Relaxed structures: SnGe3S4

A uniaxial stress strained SnGe3S4 along [100]. Positive strain is tensile. Indices refer to the conventional cell of the ordered crystal (Pm). The atoms and the rest of the lattice relaxed, so that the only stress is the imposed one.

SnGe3S4 (Pm), relaxed in optB88-vdW (CP2K):
{"group": "Pm", "cell": {"a": 4.142, "b": 7.852, "c": 5.729, "beta": 94.59}, "sites": [["Ge", "1a", 0.478, 0, 0.5065], ["Ge", "2c", 0.9745, 0.2455, 0.0151], ["S", "1a", 0.5584, 0, 0.9677], ["S", "1b", 0.5715, 0.5, 0.9946], ["S", "2c", 0.0536, 0.2367, 0.458], ["Sn", "1b", 0.5039, 0.5, 0.501]]}

SnGe3S4 (Pm), -1% uniaxial strain along [100], relaxed in PBEsol (Quantum ESPRESSO):
{"group": "Pm", "cell": {"a": 3.864, "b": 7.736, "c": 5.509, "beta": 91.35}, "sites": [["Ge", "1a", 0.5084, 0, 0.5016], ["Ge", "2c", 0.9914, 0.2452, 0.0116], ["S", "1a", 0.546, 0, 0.9714], ["S", "1b", 0.5551, 0.5, 0.9926], ["S", "2c", 0.0307, 0.2354, 0.4642], ["Sn", "1b", 0.5143, 0.5, 0.4988]]}

SnGe3S4 (Pm), -1% uniaxial strain along [100], relaxed in optB88-vdW (CP2K):
{"group": "Pm", "cell": {"a": 4.103, "b": 7.887, "c": 5.728, "beta": 94.39}, "sites": [["Ge", "1a", 0.4815, 0, 0.5073], ["Ge", "2c", 0.9765, 0.2455, 0.0155], ["S", "1a", 0.5568, 0, 0.9667], ["S", "1b", 0.5695, 0.5, 0.994], ["S", "2c", 0.0511, 0.2365, 0.4578], ["Sn", "1b", 0.5051, 0.5, 0.5013]]}

SnGe3S4 (Pm), -0.5% uniaxial strain along [100], relaxed in PBEsol (Quantum ESPRESSO):
{"group": "Pm", "cell": {"a": 3.883, "b": 7.718, "c": 5.509, "beta": 91.52}, "sites": [["Ge", "1a", 0.5048, 0, 0.5004], ["Ge", "2c", 0.9899, 0.2453, 0.0115], ["S", "1a", 0.5475, 0, 0.9721], ["S", "1b", 0.557, 0.5, 0.9931], ["S", "2c", 0.0329, 0.2355, 0.4645], ["Sn", "1b", 0.5131, 0.5, 0.4985]]}

SnGe3S4 (Pm), -0.5% uniaxial strain along [100], relaxed in optB88-vdW (CP2K):
{"group": "Pm", "cell": {"a": 4.124, "b": 7.869, "c": 5.728, "beta": 94.49}, "sites": [["Ge", "1a", 0.4796, 0, 0.5069], ["Ge", "2c", 0.9754, 0.2455, 0.0153], ["S", "1a", 0.5576, 0, 0.9673], ["S", "1b", 0.5704, 0.5, 0.9945], ["S", "2c", 0.0526, 0.2366, 0.4579], ["Sn", "1b", 0.5044, 0.5, 0.501]]}

SnGe3S4 (Pm), +0.5% uniaxial strain along [100], relaxed in PBEsol (Quantum ESPRESSO):
{"group": "Pm", "cell": {"a": 3.922, "b": 7.68, "c": 5.509, "beta": 91.69}, "sites": [["Ge", "1a", 0.499, 0, 0.498], ["Ge", "2c", 0.9869, 0.245, 0.0115], ["S", "1a", 0.5497, 0, 0.9742], ["S", "1b", 0.5606, 0.5, 0.9936], ["S", "2c", 0.0367, 0.2358, 0.4649], ["Sn", "1b", 0.5115, 0.5, 0.4973]]}

SnGe3S4 (Pm), +0.5% uniaxial strain along [100], relaxed in optB88-vdW (CP2K):
{"group": "Pm", "cell": {"a": 4.165, "b": 7.833, "c": 5.729, "beta": 94.64}, "sites": [["Ge", "1a", 0.4766, 0, 0.5056], ["Ge", "2c", 0.9731, 0.2454, 0.0148], ["S", "1a", 0.5592, 0, 0.9687], ["S", "1b", 0.5723, 0.5, 0.9958], ["S", "2c", 0.0552, 0.2367, 0.4579], ["Sn", "1b", 0.5031, 0.5, 0.5003]]}

SnGe3S4 (Pm), +1% uniaxial strain along [100], relaxed in PBEsol (Quantum ESPRESSO):
{"group": "Pm", "cell": {"a": 3.942, "b": 7.663, "c": 5.509, "beta": 91.73}, "sites": [["Ge", "1a", 0.4953, 0, 0.4958], ["Ge", "2c", 0.9854, 0.2449, 0.0113], ["S", "1a", 0.5509, 0, 0.9764], ["S", "1b", 0.5625, 0.5, 0.9945], ["S", "2c", 0.039, 0.2359, 0.465], ["Sn", "1b", 0.5104, 0.5, 0.4968]]}

SnGe3S4 (Pm), +1% uniaxial strain along [100], relaxed in optB88-vdW (CP2K):
{"group": "Pm", "cell": {"a": 4.186, "b": 7.813, "c": 5.73, "beta": 94.75}, "sites": [["Ge", "1a", 0.475, 0, 0.5046], ["Ge", "2c", 0.9716, 0.2454, 0.0146], ["S", "1a", 0.5601, 0, 0.9699], ["S", "1b", 0.5736, 0.5, 0.9966], ["S", "2c", 0.0568, 0.2368, 0.4579], ["Sn", "1b", 0.5025, 0.5, 0.4999]]}

SnGe3S4 (Pm), +1% uniaxial strain along [100], other dimensions held, relaxed in PBEsol (Quantum ESPRESSO):
{"group": "Pm", "cell": {"a": 3.942, "b": 7.699, "c": 5.509, "beta": 91.64}, "sites": [["Ge", "1a", 0.4945, 0, 0.4958], ["Ge", "2c", 0.9851, 0.2447, 0.0114], ["S", "1a", 0.5516, 0, 0.9766], ["S", "1b", 0.5639, 0.5, 0.9945], ["S", "2c", 0.039, 0.2359, 0.4649], ["Sn", "1b", 0.5098, 0.5, 0.4966]]}

SnGe3S4 (Pm), +1% uniaxial strain along [100], other dimensions held, relaxed in optB88-vdW (CP2K):
{"group": "Pm", "cell": {"a": 4.186, "b": 7.851, "c": 5.73, "beta": 94.61}, "sites": [["Ge", "1a", 0.474, 0, 0.5045], ["Ge", "2c", 0.9715, 0.2452, 0.0145], ["S", "1a", 0.5604, 0, 0.9703], ["S", "1b", 0.5747, 0.5, 0.9968], ["S", "2c", 0.057, 0.2367, 0.4579], ["Sn", "1b", 0.5018, 0.5, 0.4996]]}
